Relaxed structures: KTlCl2

One point defect at a time was put into KTlCl2: Cl interstitial; Cu interstitial; H interstitial. The perfect cell has 28 atoms. Its lattice was held, and the atoms relaxed.

A neutral Cl interstitial in KTlCl2 (R-3m), 28-atom cell, spin-polarized, relaxed in r2SCAN:
{"group": "R3", "cell": {"a": 11.862, "c": 22.231}, "sites": [["Cl", "3a", 0, 0, 0.4634], ["Cl", "3a", 0, 0, 0.8087], ["Cl", "3a", 0, 0, 0.9735], ["Cl", "9b", 0.0432, 0.238, 0.1307], ["Cl", "9b", 0.0652, 0.2632, 0.6364], ["Cl", "9b", 0.1012, 0.7317, 0.4697], ["Cl", "9b", 0.1366, 0.7034, 0.9674], ["K", "3a", 0, 0, 0.6805], ["K", "9b", 0.0387, 0.2331, 0.381], ["K", "9b", 0.1395, 0.7048, 0.7175], ["Tl", "3a", 0, 0, 0.2164], ["Tl", "9b", 0.0541, 0.2316, 0.8806], ["Tl", "9b", 0.1611, 0.7355, 0.2155]]}

A neutral Cl interstitial in KTlCl2 (R-3m), 28-atom cell, spin-polarized, relaxed in PBEsol:
{"group": "R3", "cell": {"a": 11.751, "c": 21.891}, "sites": [["Cl", "3a", 0, 0, 0.3129], ["Cl", "3a", 0, 0, 0.4766], ["Cl", "3a", 0, 0, 0.8205], ["Cl", "9b", 0.0379, 0.8045, 0.9856], ["Cl", "9b", 0.0394, 0.6033, 0.1493], ["Cl", "9b", 0.1353, 0.404, 0.3171], ["Cl", "9b", 0.1386, 0.4286, 0.821], ["K", "3a", 0, 0, 0.6056], ["K", "9b", 0.0386, 0.8064, 0.235], ["K", "9b", 0.1396, 0.4332, 0.571], ["Tl", "3a", 0, 0, 0.0693], ["Tl", "9b", 0.0679, 0.8259, 0.7367], ["Tl", "9b", 0.1558, 0.435, 0.0718]]}

A neutral Cu interstitial in KTlCl2 (R-3m), 28-atom cell, relaxed in r2SCAN:
{"group": "R3", "cell": {"a": 11.862, "c": 22.231}, "sites": [["Cl", "3a", 0, 0, 0.4677], ["Cl", "3a", 0, 0, 0.9511], ["Cl", "9b", 0.0365, 0.2384, 0.6298], ["Cl", "9b", 0.0616, 0.2323, 0.1212], ["Cl", "9b", 0.1354, 0.7037, 0.9788], ["Cl", "9b", 0.1782, 0.7151, 0.4629], ["Cu", "3a", 0, 0, 0.8454], ["K", "3a", 0, 0, 0.6969], ["K", "9b", 0.0442, 0.2375, 0.3873], ["K", "9b", 0.1505, 0.7293, 0.7104], ["Tl", "3a", 0, 0, 0.2179], ["Tl", "9b", 0.0489, 0.4586, 0.5498], ["Tl", "9b", 0.129, 0.7085, 0.2129]]}

A neutral Cu interstitial in KTlCl2 (R-3m), 28-atom cell, relaxed in PBEsol:
{"group": "R3", "cell": {"a": 11.751, "c": 21.891}, "sites": [["Cl", "3a", 0, 0, 0.3341], ["Cl", "3a", 0, 0, 0.8175], ["Cl", "9b", 0.0368, 0.8018, 0.9746], ["Cl", "9b", 0.0484, 0.8454, 0.4884], ["Cl", "9b", 0.1323, 0.4286, 0.3237], ["Cl", "9b", 0.1616, 0.4346, 0.8302], ["Cu", "3a", 0, 0, 0.4401], ["K", "3a", 0, 0, 0.589], ["K", "9b", 0.0619, 0.8166, 0.2418], ["K", "9b", 0.1398, 0.4293, 0.5653], ["Tl", "3a", 0, 0, 0.0678], ["Tl", "9b", 0.0424, 0.7962, 0.7396], ["Tl", "9b", 0.1261, 0.3844, 0.0692]]}

A neutral H interstitial in KTlCl2 (R-3m), 28-atom cell, spin-polarized, relaxed in r2SCAN:
{"group": "R3", "cell": {"a": 11.862, "c": 22.231}, "sites": [["Cl", "3a", 0, 0, 0.4591], ["Cl", "3a", 0, 0, 0.9734], ["Cl", "9b", 0.0451, 0.2394, 0.1282], ["Cl", "9b", 0.0497, 0.24, 0.6338], ["Cl", "9b", 0.1401, 0.7171, 0.4594], ["Cl", "9b", 0.1422, 0.7146, 0.9659], ["H", "3a", 0, 0, 0.8511], ["K", "3a", 0, 0, 0.7141], ["K", "9b", 0.0464, 0.2373, 0.3792], ["K", "9b", 0.1411, 0.7125, 0.715], ["Tl", "3a", 0, 0, 0.2133], ["Tl", "9b", 0.0467, 0.2351, 0.8807], ["Tl", "9b", 0.1451, 0.7152, 0.2135]]}

A neutral H interstitial in KTlCl2 (R-3m), 28-atom cell, spin-polarized, relaxed in PBEsol:
{"group": "R3", "cell": {"a": 11.751, "c": 21.891}, "sites": [["Cl", "3a", 0, 0, 0.3064], ["Cl", "3a", 0, 0, 0.8277], ["Cl", "9b", 0.0474, 0.8078, 0.989], ["Cl", "9b", 0.0529, 0.8089, 0.4936], ["Cl", "9b", 0.1352, 0.4263, 0.8232], ["Cl", "9b", 0.1431, 0.425, 0.3209], ["H", "3a", 0, 0, 0.4104], ["K", "3a", 0, 0, 0.5729], ["K", "9b", 0.0451, 0.8046, 0.2367], ["K", "9b", 0.1417, 0.4295, 0.5752], ["Tl", "3a", 0, 0, 0.0733], ["Tl", "9b", 0.0496, 0.8133, 0.7398], ["Tl", "9b", 0.1502, 0.4375, 0.0738]]}
